Relaxed structures: Fe2Co2Al7

In Fe2Co2Al7, one Fe atom in 6 was replaced by Ni or Pt. All runs used one cell of 33 atoms, in which the atoms and the lattice relaxed.

Ni substituting for Fe in Fe2Co2Al7 (C2/m), 1 in 6, spin-polarized, relaxed in PBEsol:
33
Lattice="0 -7.3781 0 -1.6769 3.689 -6.2863 7.4849 0 -6.3235" pbc="T T T"
Al 4.111 -1.469 -10.681
Al 4.111 1.469 -10.681
Fe 6.063 0 -10.278
Al 5.087 -3.689 -9.444
Fe 1.144 -3.689 -8.638
Fe 4.179 0 -8.641
Al 3.077 -2.213 -8.219
Al 6.125 -1.444 -8.207
Al 6.125 1.444 -8.207
Al 3.077 2.213 -8.219
Al 2.589 0 -6.757
Al -0.455 -3.689 -6.748
Al 5.657 -3.689 -6.722
Co 4.442 -5.875 -6.312
Co 1.376 -2.168 -6.333
Co -1.664 -1.534 -6.271
Co 4.442 -1.503 -6.312
Co -1.664 1.534 -6.271
Co 1.376 2.168 -6.333
Al 3.211 -3.689 -5.866
Al 0.169 0 -5.845
Al 6.293 0 -5.846
Al 2.714 -5.902 -4.404
Al -0.287 -5.14 -4.377
Al -0.287 -2.238 -4.377
Al 2.714 -1.476 -4.404
Fe 1.648 -3.689 -4.018
Fe 4.65 0 -3.99
Al 3.732 -3.689 -3.166
Al 0.693 0 -3.147
Ni -0.301 -3.689 -2.268
Al 1.681 -5.132 -1.951
Al 1.681 -2.246 -1.951

Pt substituting for Fe in Fe2Co2Al7 (C2/m), 1 in 6, spin-polarized, relaxed in PBEsol:
33
Lattice="0 -7.4231 0 -1.6801 3.7116 -6.3082 7.5407 0 -6.3565" pbc="T T T"
Co 5.86 -1.573 -12.621
Co 5.86 1.573 -12.621
Al 4.157 -1.486 -10.72
Al 4.157 1.486 -10.72
Fe 6.119 0 -10.324
Al 5.059 -3.712 -9.481
Fe 1.16 -3.712 -8.676
Fe 4.206 0 -8.684
Al 3.09 -2.214 -8.254
Al 3.09 2.215 -8.254
Al 6.145 -1.414 -8.228
Al 6.145 1.414 -8.228
Al -0.445 -3.712 -6.765
Al 2.603 0 -6.796
Al 5.673 -3.712 -6.682
Co 1.394 -2.169 -6.356
Co 1.394 2.169 -6.356
Co 4.469 -5.915 -6.34
Co 4.469 -1.509 -6.34
Al 3.218 -3.712 -5.921
Al 0.159 0 -5.882
Al 6.335 0 -5.866
Al 2.739 -5.939 -4.436
Al -0.268 -2.223 -4.418
Al 2.739 -1.484 -4.436
Al -0.268 2.223 -4.418
Fe 1.703 -3.712 -4.069
Fe 4.665 0 -4.016
Al 3.785 -3.712 -3.227
Al 0.698 0 -3.149
Pt -0.286 -3.712 -2.26
Al 1.786 -5.19 -1.968
Al 1.786 -2.233 -1.968
